Relaxed structures: SnPtSSe3

In SnPtSSe3, every Pt atom was replaced by Ti, Mo or W. Each began in the structure of SnPtSSe3, and the atoms and the lattice relaxed within its symmetry.

SnPtSSe3 (Pm), relaxed in r2SCAN+rVV10:
{"group": "Pm", "cell": {"a": 5.723, "b": 3.734, "c": 6.439, "beta": 91.48}, "sites": [["Pt", "1b", 0.0033, 0.5, 0.4974], ["S", "1a", 0.2216, 0, 0.3568], ["Se", "1a", 0.7649, 0, 0.6417], ["Se", "1b", 0.2691, 0.5, 0.8189], ["Se", "1b", 0.7355, 0.5, 0.1802], ["Sn", "1a", 0.0056, 0, 0.0049]]}

SnTiSSe3 (Pm), relaxed in rVV10:
{"group": "Pm", "cell": {"a": 6.031, "b": 3.659, "c": 6.702, "beta": 90.19}, "sites": [["S", "1a", 0.239, 0, 0.6499], ["Se", "1a", 0.7484, 0, 0.3593], ["Se", "1b", 0.2619, 0.5, 0.1738], ["Se", "1b", 0.739, 0.5, 0.7949], ["Sn", "1a", 0.9723, 0, 0.0145], ["Ti", "1b", 0.0394, 0.5, 0.5076]]}

SnMoSSe3 (Pm), unstable to distortion according to a learned potential, relaxed in r2SCAN+rVV10:
{"group": "Pm", "cell": {"a": 5.87, "b": 3.555, "c": 6.735, "beta": 92.18}, "sites": [["Mo", "1b", 0.0418, 0.5, 0.5051], ["S", "1a", 0.2342, 0, 0.3398], ["Se", "1a", 0.7592, 0, 0.6401], ["Se", "1b", 0.2625, 0.5, 0.8118], ["Se", "1b", 0.734, 0.5, 0.2005], ["Sn", "1a", 0.9683, 0, 0.0026]]}

SnMoSSe3 (Pm), unstable to distortion according to a learned potential, relaxed in rVV10:
{"group": "Pm", "cell": {"a": 5.829, "b": 3.613, "c": 6.933, "beta": 92.83}, "sites": [["Mo", "1b", 0.0439, 0.5, 0.5064], ["S", "1a", 0.2387, 0, 0.346], ["Se", "1a", 0.7552, 0, 0.6364], ["Se", "1b", 0.2751, 0.5, 0.8045], ["Se", "1b", 0.7241, 0.5, 0.2027], ["Sn", "1a", 0.9629, 0, 0.0041]]}

SnWSSe3 (Pm), unstable to distortion according to a learned potential, relaxed in r2SCAN+rVV10:
{"group": "Pm", "cell": {"a": 5.898, "b": 3.553, "c": 6.774, "beta": 92.71}, "sites": [["S", "1a", 0.232, 0, 0.3463], ["Se", "1a", 0.7589, 0, 0.6389], ["Se", "1b", 0.2644, 0.5, 0.8064], ["Se", "1b", 0.7367, 0.5, 0.2007], ["Sn", "1a", 0.9727, 0, 0.0028], ["W", "1b", 0.0353, 0.5, 0.5048]]}

SnWSSe3 (Pm), unstable to distortion according to a learned potential, relaxed in rVV10:
{"group": "Pm", "cell": {"a": 5.864, "b": 3.613, "c": 6.986, "beta": 93.39}, "sites": [["S", "1a", 0.2363, 0, 0.3517], ["Se", "1a", 0.7557, 0, 0.6342], ["Se", "1b", 0.2767, 0.5, 0.7999], ["Se", "1b", 0.7267, 0.5, 0.2031], ["Sn", "1a", 0.9654, 0, 0.0046], ["W", "1b", 0.0392, 0.5, 0.5064]]}
